Crystal record: Sn7Pb2Si5 (R3m)

This crystal was modelled from Sn7Ge2Si5 (R3m; itself made from Si by substitution) by replacing Ge by Pb.

We optimised the atoms and lattice with plane-wave r2SCAN in VASP, keeping the symmetry. For comparison we relaxed it with PBEsol (VASP) and the machine-learned potential PET-OMAD-S.

Computing times, on virtual CPUs of a shared Intel Xeon server
Method | k-points | One run
r2SCAN (VASP) | 8×8×8 | 6.8 min on 16 CPUs
PBEsol (VASP) | 8×8×8 | 3.7 min on 16 CPUs
PET-OMAD-S | n/a | under 1 s on 1 CPU
One run is the wall time to compute the 14-atom cell from scratch, at fixed geometry with those k-points, plus any analysis of its bands, orbitals and charges, which differs between methods.

A machine-learned potential finds that this structure, once disturbed, distorts and gains at least 51 meV per atom. The density of states is a broadened average over interpolated bands, and can be 20% or more from the value at the Fermi level itself.

Trigonal, R3m (No. 160, hexagonal axes), with a = 4.371 Å, c = 76.577 Å
Si 3a (0, 0, 0.2493), 3a (0, 0, 0.9242), 3a (0, 0, 0.5376), 3a (0, 0, 0.5069), 3a (0, 0, 0.3536)
Pb 3a (0, 0, 0.7915), 3a (0, 0, 0.3886)
Sn 3a (0, 0, 0.9582), 3a (0, 0, 0.6392), 3a (0, 0, 0.2151), 3a (0, 0, 0.8296), 3a (0, 0, 0.1083), 3a (0, 0, 0.0718), 3a (0, 0, 0.6762)

Method | Formation energy (eV/atom) | Volume per atom (Å³) | Density of states within 0.4 eV of E_F (states/eV per atom)
r2SCAN | 0.225 | 30.17 | 0.15
PBEsol | 0.223 | 29.78 | 0.20
PET-OMAD-S | 0.208 | 29.68 | n/a

It has no band gap in r2SCAN. r2SCAN-L in the program VASP has no result, as it failed a test of convergence.

At 0 K, PET-OMAD-S finds a vibration that is very soft or unstable. In r2SCAN it is unstable against its elements.